Relaxed structures: TaWGeSi3

Biaxial strain was applied to TaWGeSi3 in the (100) plane. Positive strain is tensile. The atoms and the rest of the lattice relaxed, so that the only stress is the imposed one.

TaWGeSi3 (P4mm), -1.6% biaxial strain in the (100) plane, relaxed in r2SCAN:
{"group": "Pmm2", "cell": {"a": 3.214, "b": 3.306, "c": 7.936}, "sites": [["Ge", "1d", 0.5, 0.5, 0.8367], ["Si", "1a", 0, 0, 0.3299], ["Si", "1a", 0, 0, 0.6629], ["Si", "1d", 0.5, 0.5, 0.1667], ["Ta", "1d", 0.5, 0.5, 0.4983], ["W", "1a", 0, 0, 0.0055]]}

TaWGeSi3 (P4mm), -1.6% biaxial strain in the (100) plane, relaxed in PBEsol:
{"group": "Pmm2", "cell": {"a": 3.201, "b": 3.295, "c": 7.942}, "sites": [["Ge", "1d", 0.5, 0.5, 0.8362], ["Si", "1a", 0, 0, 0.3299], ["Si", "1a", 0, 0, 0.6633], ["Si", "1d", 0.5, 0.5, 0.1669], ["Ta", "1d", 0.5, 0.5, 0.4983], ["W", "1a", 0, 0, 0.0054]]}

TaWGeSi3 (P4mm), -1.6% biaxial strain in the (100) plane, relaxed in HSE06:
{"group": "Pmm2", "cell": {"a": 3.21, "b": 3.307, "c": 7.935}, "sites": [["Ge", "1d", 0.5, 0.5, 0.8371], ["Si", "1a", 0, 0, 0.3299], ["Si", "1a", 0, 0, 0.6632], ["Si", "1d", 0.5, 0.5, 0.166], ["Ta", "1d", 0.5, 0.5, 0.4984], ["W", "1a", 0, 0, 0.0055]]}

TaWGeSi3 (P4mm), -0.8% biaxial strain in the (100) plane, relaxed in r2SCAN:
{"group": "Pmm2", "cell": {"a": 3.24, "b": 3.287, "c": 8.001}, "sites": [["Ge", "1d", 0.5, 0.5, 0.837], ["Si", "1a", 0, 0, 0.3295], ["Si", "1a", 0, 0, 0.6628], ["Si", "1d", 0.5, 0.5, 0.1665], ["Ta", "1d", 0.5, 0.5, 0.4983], ["W", "1a", 0, 0, 0.0059]]}

TaWGeSi3 (P4mm), -0.8% biaxial strain in the (100) plane, relaxed in PBEsol:
{"group": "Pmm2", "cell": {"a": 3.227, "b": 3.275, "c": 8.007}, "sites": [["Ge", "1d", 0.5, 0.5, 0.8364], ["Si", "1a", 0, 0, 0.3295], ["Si", "1a", 0, 0, 0.6633], ["Si", "1d", 0.5, 0.5, 0.1668], ["Ta", "1d", 0.5, 0.5, 0.4983], ["W", "1a", 0, 0, 0.0057]]}

TaWGeSi3 (P4mm), -0.8% biaxial strain in the (100) plane, relaxed in HSE06:
{"group": "Pmm2", "cell": {"a": 3.236, "b": 3.285, "c": 7.999}, "sites": [["Ge", "1d", 0.5, 0.5, 0.8374], ["Si", "1a", 0, 0, 0.3297], ["Si", "1a", 0, 0, 0.6629], ["Si", "1d", 0.5, 0.5, 0.1657], ["Ta", "1d", 0.5, 0.5, 0.4984], ["W", "1a", 0, 0, 0.0059]]}

TaWGeSi3 (P4mm), +0.8% biaxial strain in the (100) plane, relaxed in r2SCAN:
{"group": "Pmm2", "cell": {"a": 3.247, "b": 3.293, "c": 8.13}, "sites": [["Ge", "1d", 0.5, 0.5, 0.1624], ["Si", "1a", 0, 0, 0.3378], ["Si", "1a", 0, 0, 0.6709], ["Si", "1d", 0.5, 0.5, 0.8338], ["Ta", "1d", 0.5, 0.5, 0.5018], ["W", "1a", 0, 0, 0.9933]]}

TaWGeSi3 (P4mm), +0.8% biaxial strain in the (100) plane, relaxed in PBEsol:
{"group": "Pmm2", "cell": {"a": 3.233, "b": 3.279, "c": 8.136}, "sites": [["Ge", "1d", 0.5, 0.5, 0.163], ["Si", "1a", 0, 0, 0.3373], ["Si", "1a", 0, 0, 0.6709], ["Si", "1d", 0.5, 0.5, 0.8335], ["Ta", "1d", 0.5, 0.5, 0.5018], ["W", "1a", 0, 0, 0.9935]]}

TaWGeSi3 (P4mm), +0.8% biaxial strain in the (100) plane, relaxed in HSE06:
{"group": "Pmm2", "cell": {"a": 3.241, "b": 3.288, "c": 8.128}, "sites": [["Ge", "1d", 0.5, 0.5, 0.1619], ["Si", "1a", 0, 0, 0.3377], ["Si", "1a", 0, 0, 0.6707], ["Si", "1d", 0.5, 0.5, 0.8348], ["Ta", "1d", 0.5, 0.5, 0.5017], ["W", "1a", 0, 0, 0.9933]]}

TaWGeSi3 (P4mm), +1.6% biaxial strain in the (100) plane, relaxed in r2SCAN:
{"group": "Pmm2", "cell": {"a": 3.23, "b": 3.319, "c": 8.195}, "sites": [["Ge", "1d", 0.5, 0.5, 0.162], ["Si", "1a", 0, 0, 0.3385], ["Si", "1a", 0, 0, 0.6708], ["Si", "1d", 0.5, 0.5, 0.8339], ["Ta", "1d", 0.5, 0.5, 0.502], ["W", "1a", 0, 0, 0.9928]]}

TaWGeSi3 (P4mm), +1.6% biaxial strain in the (100) plane, relaxed in PBEsol:
{"group": "Pmm2", "cell": {"a": 3.214, "b": 3.305, "c": 8.2}, "sites": [["Ge", "1d", 0.5, 0.5, 0.1626], ["Si", "1a", 0, 0, 0.338], ["Si", "1a", 0, 0, 0.6708], ["Si", "1d", 0.5, 0.5, 0.8337], ["Ta", "1d", 0.5, 0.5, 0.502], ["W", "1a", 0, 0, 0.993]]}

TaWGeSi3 (P4mm), +1.6% biaxial strain in the (100) plane, relaxed in HSE06:
{"group": "Pmm2", "cell": {"a": 3.218, "b": 3.314, "c": 8.193}, "sites": [["Ge", "1d", 0.5, 0.5, 0.1617], ["Si", "1a", 0, 0, 0.3379], ["Si", "1a", 0, 0, 0.6709], ["Si", "1d", 0.5, 0.5, 0.8348], ["Ta", "1d", 0.5, 0.5, 0.5018], ["W", "1a", 0, 0, 0.9929]]}

TaWGeSi3 (P4mm), +1.6% biaxial strain in the (100) plane, other dimensions held, relaxed in r2SCAN:
{"group": "Pmm2", "cell": {"a": 3.267, "b": 3.319, "c": 8.195}, "sites": [["Ge", "1d", 0.5, 0.5, 0.1617], ["Si", "1a", 0, 0, 0.3388], ["Si", "1a", 0, 0, 0.6707], ["Si", "1d", 0.5, 0.5, 0.8342], ["Ta", "1d", 0.5, 0.5, 0.5019], ["W", "1a", 0, 0, 0.9927]]}

TaWGeSi3 (P4mm), +1.6% biaxial strain in the (100) plane, other dimensions held, relaxed in PBEsol:
{"group": "Pmm2", "cell": {"a": 3.253, "b": 3.305, "c": 8.2}, "sites": [["Ge", "1d", 0.5, 0.5, 0.1624], ["Si", "1a", 0, 0, 0.3382], ["Si", "1a", 0, 0, 0.6707], ["Si", "1d", 0.5, 0.5, 0.8339], ["Ta", "1d", 0.5, 0.5, 0.5019], ["W", "1a", 0, 0, 0.9929]]}

TaWGeSi3 (P4mm), +1.6% biaxial strain in the (100) plane, other dimensions held, relaxed in HSE06:
{"group": "Pmm2", "cell": {"a": 3.262, "b": 3.314, "c": 8.193}, "sites": [["Ge", "1d", 0.5, 0.5, 0.1613], ["Si", "1a", 0, 0, 0.3386], ["Si", "1a", 0, 0, 0.6705], ["Si", "1d", 0.5, 0.5, 0.8352], ["Ta", "1d", 0.5, 0.5, 0.5017], ["W", "1a", 0, 0, 0.9927]]}
